Crystal record: Y2Si3Ge3 (Amm2)

Y2Si3Ge3 was modelled from ScGe3 (Cmcm) by replacing Sc by Ti, then replacing Ti by Y, then making a 1 + 1 superlattice of Ge and Si (001) planes.

Method
r2SCAN: meta-GGA DFT (our DFT code), gave the structure
PBEsol: plane-wave DFT (our DFT code), relaxed for itself
MACE-MPA-0: machine-learned potential, relaxed for itself
HISS: hybrid DFT (our DFT code), relaxed for itself

Computing times, on virtual CPUs of a shared AMD EPYC server
Method | k-points | One run
r2SCAN (our DFT code) | 9×9×9 | 2 min on 1 CPU
r2SCAN (GPAW) | 9×9×9 | not given
PBEsol (our DFT code) | 9×9×9 | 88 s on 1 CPU
TASK (VASP) | 9×9×9 | not given
MS2 (GPAW) | 9×9×9 | not given
HSE06 (our DFT code) | 9×9×9 | 59 s on 12 CPUs
HISS (our DFT code) | 9×9×9 | 60 s on 12 CPUs
MACE-MPA-0 | n/a | under 1 s on 1 CPU
One run is the wall time to compute the 8-atom cell from scratch, at fixed geometry with those k-points, plus any analysis of its bands, orbitals and charges, which differs between methods.

HISS tends to make a metal's bands too wide and its moments too large, so a GGA is often nearer to measurement. HISS is a doubly range-separated hybrid on PBE, with exact exchange only at middle range. The density of states is a broadened average over interpolated bands, and can be 20% or more from the value at the Fermi level itself.

Structure
{"space_group": "Amm2 (No. 38)", "abc_angstrom": [3.825, 3.943, 21.066], "angles": [90, 90, 90], "sites": [["Y", "2b", 0.5, 0, 0.085], ["Y", "2a", 0, 0, 0.9152], ["Si", "2b", 0.5, 0, 0.4644], ["Ge", "2a", 0, 0, 0.5353], ["Si", "2b", 0.5, 0, 0.6929], ["Ge", "2a", 0, 0, 0.3094], ["Si", "2b", 0.5, 0, 0.8053], ["Ge", "2a", 0, 0, 0.1926]]}

Stability
At 0 K, MACE-MPA-0 finds it unstable, with imaginary vibration at the zone centre (down to 62i cm⁻¹).

Properties
Formation energy (eV/atom): r2SCAN gives −0.402, PBEsol gives −0.477, MACE-MPA-0 gives −0.385
Volume per atom (Å³): r2SCAN gives 19.86, PBEsol gives 19.19, MACE-MPA-0 gives 20.11, HISS gives 19.53
Density of states within 0.4 eV of E_F (states/eV per atom): r2SCAN gives 0.31, PBEsol gives 0.33, HISS gives 0.26

It has no band gap in r2SCAN, and the states at the Fermi level are mainly Y d, Si p and Ge p. It has none in HSE06 or HISS either.